Relaxed structures: MoWO6

In MoWO6, one W atom in 4 was replaced by V or Nb. All runs used one cell of 32 atoms, in which the atoms and the lattice relaxed.

V substituting for W in MoWO6 (P4/mmm), 1 in 4, relaxed in PBE (Quantum ESPRESSO):
{"group": "I4/mmm", "cell": {"a": 7.607, "c": 15.232}, "sites": [["Mo", "4c", 0, 0.5, 0], ["Mo", "4d", 0, 0.5, 0.25], ["O", "4e", 0, 0, 0.1245], ["O", "4e", 0, 0, 0.3755], ["O", "8g", 0, 0.5, 0.1252], ["O", "8i", 0, 0.2511, 0], ["O", "8j", 0, 0.2468, 0.5], ["O", "16n", 0, 0.2505, 0.2498], ["V", "2b", 0, 0, 0.5], ["W", "2a", 0, 0, 0], ["W", "4e", 0, 0, 0.2544]]}

Nb substituting for W in MoWO6 (P4/mmm), 1 in 4, relaxed in PBE (Quantum ESPRESSO):
{"group": "I4/mmm", "cell": {"a": 7.665, "c": 15.347}, "sites": [["Mo", "4c", 0, 0.5, 0], ["Mo", "4d", 0, 0.5, 0.25], ["Nb", "2b", 0, 0, 0.5], ["O", "4e", 0, 0, 0.1234], ["O", "4e", 0, 0, 0.3712], ["O", "8g", 0, 0.5, 0.1262], ["O", "8i", 0, 0.2502, 0], ["O", "8j", 0, 0.2562, 0.5], ["O", "16n", 0, 0.2501, 0.2477], ["W", "2a", 0, 0, 0], ["W", "4e", 0, 0, 0.2503]]}
